Computed properties of PdAu5Sn2 (Pmm2)

This crystal was derived from PdAg5Sn2 (Pmm2; itself made from Ag3Sn by substitution) by replacing Ag by Au.

We optimised the atoms and lattice with plane-wave PBE in VASP, keeping the symmetry. For comparison we relaxed it with the machine-learned potential PET-OMat-S.

Computing times, on virtual CPUs of a shared server
Method | k-points | One run
PBE (VASP) | 8×7×7 | 3.5 min on 2 CPUs
rSCAN (VASP) | 8×7×7 | 3.8 min on 8 CPUs
PET-OMat-S | n/a | under 1 s on 1 CPU
One run is the wall time to compute the 8-atom cell from scratch, at fixed geometry with those k-points, plus any analysis of its bands, orbitals and charges, which differs between methods.

The density of states is a broadened average over interpolated bands, and can be 20% or more from the value at the Fermi level itself.

Property | PBE | PET-OMat-S
Formation energy (eV/atom) | −0.137 | −0.158
Volume per atom (Å³) | 19.00 | 18.98
Density of states at E_F (states/eV per atom) | 0.29 | n/a

It has no band gap in PBE.

At 0 K, PET-OMat-S finds it unstable against strain.

The crystal is orthorhombic (Pmm2). Its primitive cell in POSCAR format:
PdAu5Sn2
1.0
4.8282 0 0
0 5.9834 0
0 0 5.2605
Pd Au Sn
1 5 2
Direct
0 0.5 0.3429
0.5 0 0.6759
0 0.2576 0.8423
0.5 0.252 0.1599
0 0.7424 0.8423
0.5 0.748 0.1599
0 0 0.335
0.5 0.5 0.6418